Relaxed structures: HfTi2SiC4

In HfTi2SiC4, every Si atom was replaced by Ge or Sn. Each began in the structure of HfTi2SiC4, and the atoms and the lattice relaxed within its symmetry.

HfTi2SiC4 (P3m1), relaxed in BEEF-vdW (VASP):
{"group": "P3m1", "cell": {"a": 3.378, "c": 10.677}, "sites": [["C", "1a", 0, 0, 0.4927], ["C", "1a", 0, 0, 0.9871], ["C", "1b", "1/3", "2/3", 0.2697], ["C", "1c", "2/3", "1/3", 0.7421], ["Hf", "1a", 0, 0, 0.1948], ["Si", "1b", "1/3", "2/3", 0.4438], ["Ti", "1a", 0, 0, 0.6896], ["Ti", "1c", "2/3", "1/3", 0.9322]]}

HfTi2GeC4 (P3m1), relaxed in PBEsol (our DFT code):
{"group": "P3m1", "cell": {"a": 3.405, "c": 10.522}, "sites": [["C", "1a", 0, 0, 0.5019], ["C", "1a", 0, 0, 0.9787], ["C", "1b", "1/3", "2/3", 0.2603], ["C", "1c", "2/3", "1/3", 0.7434], ["Ge", "1b", "1/3", "2/3", 0.4481], ["Hf", "1a", 0, 0, 0.1877], ["Ti", "1a", 0, 0, 0.6995], ["Ti", "1c", "2/3", "1/3", 0.9325]]}

HfTi2GeC4 (P3m1), relaxed in BEEF-vdW (VASP):
{"group": "P3m1", "cell": {"a": 3.431, "c": 10.745}, "sites": [["C", "1a", 0, 0, 0.5022], ["C", "1a", 0, 0, 0.9819], ["C", "1b", "1/3", "2/3", 0.2605], ["C", "1c", "2/3", "1/3", 0.7442], ["Ge", "1b", "1/3", "2/3", 0.4461], ["Hf", "1a", 0, 0, 0.1882], ["Ti", "1a", 0, 0, 0.6971], ["Ti", "1c", "2/3", "1/3", 0.9318]]}

HfTi2SnC4 (P3m1), relaxed in PBEsol (our DFT code):
{"group": "P3m1", "cell": {"a": 3.525, "c": 10.445}, "sites": [["C", "1a", 0, 0, 0.5181], ["C", "1a", 0, 0, 0.966], ["C", "1b", "1/3", "2/3", 0.2411], ["C", "1c", "2/3", "1/3", 0.747], ["Hf", "1a", 0, 0, 0.1774], ["Sn", "1b", "1/3", "2/3", 0.4525], ["Ti", "1a", 0, 0, 0.7157], ["Ti", "1c", "2/3", "1/3", 0.9342]]}

HfTi2SnC4 (P3m1), relaxed in BEEF-vdW (VASP):
{"group": "P3m1", "cell": {"a": 3.545, "c": 10.738}, "sites": [["C", "1a", 0, 0, 0.5187], ["C", "1a", 0, 0, 0.9711], ["C", "1b", "1/3", "2/3", 0.2425], ["C", "1c", "2/3", "1/3", 0.7479], ["Hf", "1a", 0, 0, 0.1776], ["Sn", "1b", "1/3", "2/3", 0.4502], ["Ti", "1a", 0, 0, 0.7114], ["Ti", "1c", "2/3", "1/3", 0.9326]]}

HfTi2GeC4 (P3m1), held on the lattice of HfTi2SiC4, relaxed in r2SCAN (our DFT code):
{"group": "P3m1", "cell": {"a": 3.368, "c": 10.603}, "sites": [["C", "1a", 0, 0, 0.5006], ["C", "1a", 0, 0, 0.9828], ["C", "1b", "1/3", "2/3", 0.2624], ["C", "1c", "2/3", "1/3", 0.7435], ["Ge", "1b", "1/3", "2/3", 0.4467], ["Hf", "1a", 0, 0, 0.1893], ["Ti", "1a", 0, 0, 0.6954], ["Ti", "1c", "2/3", "1/3", 0.9315]]}

HfTi2GeC4 (P3m1), held on the lattice of HfTi2SiC4, relaxed in PBEsol (our DFT code):
{"group": "P3m1", "cell": {"a": 3.359, "c": 10.473}, "sites": [["C", "1a", 0, 0, 0.5016], ["C", "1a", 0, 0, 0.979], ["C", "1b", "1/3", "2/3", 0.2617], ["C", "1c", "2/3", "1/3", 0.7431], ["Ge", "1b", "1/3", "2/3", 0.4488], ["Hf", "1a", 0, 0, 0.1872], ["Ti", "1a", 0, 0, 0.6985], ["Ti", "1c", "2/3", "1/3", 0.9321]]}

HfTi2GeC4 (P3m1), held on the lattice of HfTi2SiC4, relaxed in BEEF-vdW (VASP):
{"group": "P3m1", "cell": {"a": 3.378, "c": 10.675}, "sites": [["C", "1a", 0, 0, 0.5018], ["C", "1a", 0, 0, 0.982], ["C", "1b", "1/3", "2/3", 0.2621], ["C", "1c", "2/3", "1/3", 0.7438], ["Ge", "1b", "1/3", "2/3", 0.447], ["Hf", "1a", 0, 0, 0.1877], ["Ti", "1a", 0, 0, 0.6961], ["Ti", "1c", "2/3", "1/3", 0.9314]]}
